Ca2Au2AsSb (P3m1)

The starting structure is a calculated one from the Open Quantum Materials Database.

The geometry is from PBEsol (our DFT code, 420 eV cutoff) under symmetry constraints. Values from the machine-learned potential SevenNet-0 follow a separate relaxation.

Computing times, on virtual CPUs of a shared AMD EPYC server
Method | k-points | One run
PBEsol (our DFT code) | 10×10×5 | 47 s on 1 CPU
r2SCAN (VASP) | 10×10×5 | not given
OFR2 (VASP) | 10×10×5 | not given
MVS (VASP) | 10×10×5 | not given
HSE06 (our DFT code) | 10×10×5 | 84 s on 8 CPUs
SevenNet-0 | n/a | under 1 s on 1 CPU
One run is the wall time to compute the 6-atom cell from scratch, at fixed geometry with those k-points, plus any analysis of its bands, orbitals and charges, which differs between methods.

The density of states is a broadened average over interpolated bands, and can be 20% or more from the value at the Fermi level itself.

Trigonal, P3m1 (No. 156), with a = 4.519 Å, c = 7.721 Å
Ca 1a (0, 0, 0.999), 1a (0, 0, 0.480)
As 1c (2/3, 1/3, 0.267)
Sb 1b (1/3, 2/3, 0.767)
Au 1b (1/3, 2/3, 0.214), 1c (2/3, 1/3, 0.699)

Property | Method and value
Formation energy (eV/atom) | PBEsol gives −0.838, SevenNet-0 gives −0.838
Volume per atom (Å³) | PBEsol gives 22.76, SevenNet-0 gives 24.43
Bulk modulus (GPa) | PBEsol gives 57, SevenNet-0 gives 46
Density of states at E_F (states/eV per atom) | PBEsol gives 0.07
Shear modulus (GPa) | PBEsol gives 30, SevenNet-0 gives 13
Debye temperature from elasticity (K) | PBEsol gives 225, SevenNet-0 gives 153
Highest phonon at Γ (cm⁻¹) | PBEsol gives 214, SevenNet-0 gives 146

It has no band gap in PBEsol. It has none in HSE06 either.

At 0 K, PBEsol finds no imaginary vibration at the zone centre, though SevenNet-0 finds a vibration that is very soft or unstable.